Relaxed structures: Sc3InB4

In Sc3InB4, every Sc atom was replaced by Ti or Zr. Each began in the structure of Sc3InB4, and the atoms and the lattice relaxed within its symmetry.

Sc3InB4 (Pmmm), relaxed in PBEsol (our DFT code):
{"group": "Pmmm", "cell": {"a": 3.154, "b": 3.533, "c": 9.007}, "sites": [["B", "2r", 0, 0.5, 0.1928], ["B", "2t", 0.5, 0.5, 0.1009], ["In", "1g", 0, 0.5, 0.5], ["Sc", "1a", 0, 0, 0], ["Sc", "2s", 0.5, 0, 0.294]]}

Sc3InB4 (Pmmm), relaxed in r2SCAN+SOC (our DFT code):
{"group": "Pmmm", "cell": {"a": 3.169, "b": 3.57, "c": 9.112}, "sites": [["B", "2r", 0, 0.5, 0.1915], ["B", "2t", 0.5, 0.5, 0.1005], ["In", "1g", 0, 0.5, 0.5], ["Sc", "1a", 0, 0, 0], ["Sc", "2s", 0.5, 0, 0.2936]]}

Sc3InB4 (Pmmm), relaxed in OFR2 (VASP):
{"group": "Pmmm", "cell": {"a": 3.171, "b": 3.561, "c": 9.05}, "sites": [["B", "2r", 0, 0.5, 0.1938], ["B", "2t", 0.5, 0.5, 0.1011], ["In", "1g", 0, 0.5, 0.5], ["Sc", "1a", 0, 0, 0], ["Sc", "2s", 0.5, 0, 0.2952]]}

Sc3InB4 (Pmmm), relaxed in HSE06 (our DFT code):
{"group": "Pmmm", "cell": {"a": 3.168, "b": 3.558, "c": 9.084}, "sites": [["B", "2r", 0, 0.5, 0.1927], ["B", "2t", 0.5, 0.5, 0.1002], ["In", "1g", 0, 0.5, 0.5], ["Sc", "1a", 0, 0, 0], ["Sc", "2s", 0.5, 0, 0.2931]]}

Sc3InB4 (Pmmm), relaxed in LDA (CP2K):
{"group": "Pmmm", "cell": {"a": 3.125, "b": 3.503, "c": 8.907}, "sites": [["B", "2r", 0, 0.5, 0.1929], ["B", "2t", 0.5, 0.5, 0.1012], ["In", "1g", 0, 0.5, 0.5], ["Sc", "1a", 0, 0, 0], ["Sc", "2s", 0.5, 0, 0.2948]]}

Ti3InB4 (Pmmm), relaxed in PBEsol (our DFT code):
{"group": "Pmmm", "cell": {"a": 3.039, "b": 3.256, "c": 8.718}, "sites": [["B", "2r", 0, 0.5, 0.1994], ["B", "2t", 0.5, 0.5, 0.1027], ["In", "1g", 0, 0.5, 0.5], ["Ti", "1a", 0, 0, 0], ["Ti", "2s", 0.5, 0, 0.2857]]}

Ti3InB4 (Pmmm), relaxed in r2SCAN+SOC (our DFT code):
{"group": "Pmmm", "cell": {"a": 3.048, "b": 3.291, "c": 8.779}, "sites": [["B", "2r", 0, 0.5, 0.1985], ["B", "2t", 0.5, 0.5, 0.1027], ["In", "1g", 0, 0.5, 0.5], ["Ti", "1a", 0, 0, 0], ["Ti", "2s", 0.5, 0, 0.2843]]}

Ti3InB4 (Pmmm), relaxed in HSE06 (our DFT code):
{"group": "Pmmm", "cell": {"a": 3.039, "b": 3.28, "c": 8.735}, "sites": [["B", "2r", 0, 0.5, 0.2], ["B", "2t", 0.5, 0.5, 0.103], ["In", "1g", 0, 0.5, 0.5], ["Ti", "1a", 0, 0, 0], ["Ti", "2s", 0.5, 0, 0.2833]]}

Zr3InB4 (Pmmm), relaxed in PBEsol (our DFT code):
{"group": "Pmmm", "cell": {"a": 3.167, "b": 3.505, "c": 9.252}, "sites": [["B", "2r", 0, 0.5, 0.194], ["B", "2t", 0.5, 0.5, 0.1036], ["In", "1g", 0, 0.5, 0.5], ["Zr", "1a", 0, 0, 0], ["Zr", "2s", 0.5, 0, 0.2926]]}

Zr3InB4 (Pmmm), relaxed in r2SCAN+SOC (our DFT code):
{"group": "Pmmm", "cell": {"a": 3.176, "b": 3.539, "c": 9.369}, "sites": [["B", "2r", 0, 0.5, 0.1923], ["B", "2t", 0.5, 0.5, 0.1039], ["In", "1g", 0, 0.5, 0.5], ["Zr", "1a", 0, 0, 0], ["Zr", "2s", 0.5, 0, 0.2912]]}

Zr3InB4 (Pmmm), relaxed in OFR2 (VASP):
{"group": "Pmmm", "cell": {"a": 3.178, "b": 3.533, "c": 9.264}, "sites": [["B", "2r", 0, 0.5, 0.1951], ["B", "2t", 0.5, 0.5, 0.104], ["In", "1g", 0, 0.5, 0.5], ["Zr", "1a", 0, 0, 0], ["Zr", "2s", 0.5, 0, 0.2931]]}

Zr3InB4 (Pmmm), relaxed in HSE06 (our DFT code):
{"group": "Pmmm", "cell": {"a": 3.174, "b": 3.517, "c": 9.334}, "sites": [["B", "2r", 0, 0.5, 0.1929], ["B", "2t", 0.5, 0.5, 0.1036], ["In", "1g", 0, 0.5, 0.5], ["Zr", "1a", 0, 0, 0], ["Zr", "2s", 0.5, 0, 0.2907]]}

Zr3InB4 (Pmmm), relaxed in LDA (CP2K):
{"group": "Pmmm", "cell": {"a": 3.14, "b": 3.477, "c": 9.201}, "sites": [["B", "2r", 0, 0.5, 0.1932], ["B", "2t", 0.5, 0.5, 0.1038], ["In", "1g", 0, 0.5, 0.5], ["Zr", "1a", 0, 0, 0], ["Zr", "2s", 0.5, 0, 0.2929]]}

Ti3InB4 (Pmmm), held on the lattice of Sc3InB4, relaxed in r2SCAN (our DFT code):
{"group": "Pmmm", "cell": {"a": 3.168, "b": 3.57, "c": 9.116}, "sites": [["B", "2r", 0, 0.5, 0.1923], ["B", "2t", 0.5, 0.5, 0.1017], ["In", "1g", 0, 0.5, 0.5], ["Ti", "1a", 0, 0, 0], ["Ti", "2s", 0.5, 0, 0.2732]]}

Ti3InB4 (Pmmm), held on the lattice of Sc3InB4, relaxed in PBEsol (our DFT code):
{"group": "Pmmm", "cell": {"a": 3.154, "b": 3.533, "c": 9.008}, "sites": [["B", "2r", 0, 0.5, 0.1941], ["B", "2t", 0.5, 0.5, 0.102], ["In", "1g", 0, 0.5, 0.5], ["Ti", "1a", 0, 0, 0], ["Ti", "2s", 0.5, 0, 0.2755]]}

Ti3InB4 (Pmmm), held on the lattice of Sc3InB4, relaxed in r2SCAN+SOC (our DFT code):
{"group": "Pmmm", "cell": {"a": 3.169, "b": 3.57, "c": 9.112}, "sites": [["B", "2r", 0, 0.5, 0.1924], ["B", "2t", 0.5, 0.5, 0.1017], ["In", "1g", 0, 0.5, 0.5], ["Ti", "1a", 0, 0, 0], ["Ti", "2s", 0.5, 0, 0.2734]]}

Ti3InB4 (Pmmm), held on the lattice of Sc3InB4, relaxed in HSE06 (our DFT code):
{"group": "Pmmm", "cell": {"a": 3.168, "b": 3.558, "c": 9.085}, "sites": [["B", "2r", 0, 0.5, 0.1935], ["B", "2t", 0.5, 0.5, 0.102], ["In", "1g", 0, 0.5, 0.5], ["Ti", "1a", 0, 0, 0], ["Ti", "2s", 0.5, 0, 0.272]]}
